Relaxed structures: BiSF

In BiSF, every F atom was replaced by H, Cl or Br. Each began in the structure of BiSF, and the atoms and the lattice relaxed within its symmetry.

BiSF (P3m1), relaxed in rev-vdW-DF2 (Quantum ESPRESSO):
{"group": "P3m1", "cell": {"a": 4.02, "c": 4.407}, "sites": [["Bi", "1b", "1/3", "2/3", 0.9819], ["F", "1a", 0, 0, 0.806], ["S", "1c", "2/3", "1/3", 0.3208]]}

BiSF (P3m1), relaxed in BLYP+D3 (SIESTA):
{"group": "P3m1", "cell": {"a": 4.075, "c": 4.682}, "sites": [["Bi", "1b", "1/3", "2/3", 0.9947], ["F", "1a", 0, 0, 0.8001], ["S", "1c", "2/3", "1/3", 0.314]]}

BiSH (P3m1), unstable to distortion according to a learned potential, relaxed in r2SCAN+D3(BJ) (VASP) (doubtful):
{"group": "P3m1", "cell": {"a": 3.852, "c": 4.221}, "sites": [["Bi", "1b", "1/3", "2/3", 0.946], ["H", "1a", 0, 0, 0.837], ["S", "1c", "2/3", "1/3", 0.3258]]}

BiSH (P3m1), unstable to distortion according to a learned potential, relaxed in rev-vdW-DF2 (Quantum ESPRESSO):
{"group": "P3m1", "cell": {"a": 3.88, "c": 4.182}, "sites": [["Bi", "1b", "1/3", "2/3", 0.9416], ["H", "1a", 0, 0, 0.8355], ["S", "1c", "2/3", "1/3", 0.3318]]}

BiSH (P3m1), unstable to distortion according to a learned potential, relaxed in BLYP+D3 (SIESTA):
{"group": "P3m1", "cell": {"a": 3.974, "c": 4.666}, "sites": [["Bi", "1b", "1/3", "2/3", 0.973], ["H", "1a", 0, 0, 0.8278], ["S", "1c", "2/3", "1/3", 0.3079]]}

BiSCl (P3m1), relaxed in r2SCAN+D3(BJ) (VASP):
{"group": "P3m1", "cell": {"a": 4.016, "c": 6.02}, "sites": [["Bi", "1b", "1/3", "2/3", 0.0561], ["Cl", "1a", 0, 0, 0.7617], ["S", "1c", "2/3", "1/3", 0.2911]]}

BiSBr (P3m1), relaxed in r2SCAN+D3(BJ) (VASP):
{"group": "P3m1", "cell": {"a": 4.054, "c": 6.295}, "sites": [["Bi", "1b", "1/3", "2/3", 0.0659], ["Br", "1a", 0, 0, 0.7556], ["S", "1c", "2/3", "1/3", 0.2873]]}

BiSBr (P3m1), relaxed in rev-vdW-DF2 (Quantum ESPRESSO):
{"group": "P3m1", "cell": {"a": 4.066, "c": 6.26}, "sites": [["Bi", "1b", "1/3", "2/3", 0.0657], ["Br", "1a", 0, 0, 0.7512], ["S", "1c", "2/3", "1/3", 0.2918]]}

BiSBr (P3m1), relaxed in BLYP+D3 (SIESTA):
{"group": "P3m1", "cell": {"a": 4.21, "c": 6.083}, "sites": [["Bi", "1b", "1/3", "2/3", 0.068], ["Br", "1a", 0, 0, 0.745], ["S", "1c", "2/3", "1/3", 0.2957]]}

BiSH (P3m1), held on the lattice of BiSF, relaxed in r2SCAN+D3(BJ) (VASP) (doubtful):
{"group": "P3m1", "cell": {"a": 4.009, "c": 4.332}, "sites": [["Bi", "1b", "1/3", "2/3", 0.9606], ["H", "1a", 0, 0, 0.8387], ["S", "1c", "2/3", "1/3", 0.3095]]}

BiSH (P3m1), held on the lattice of BiSF, relaxed in rev-vdW-DF2 (Quantum ESPRESSO):
{"group": "P3m1", "cell": {"a": 4.02, "c": 4.406}, "sites": [["Bi", "1b", "1/3", "2/3", 0.9621], ["H", "1a", 0, 0, 0.8366], ["S", "1c", "2/3", "1/3", 0.3101]]}

BiSH (P3m1), held on the lattice of BiSF, relaxed in BLYP+D3 (SIESTA):
{"group": "P3m1", "cell": {"a": 4.075, "c": 4.683}, "sites": [["Bi", "1b", "1/3", "2/3", 0.9794], ["H", "1a", 0, 0, 0.8268], ["S", "1c", "2/3", "1/3", 0.3026]]}
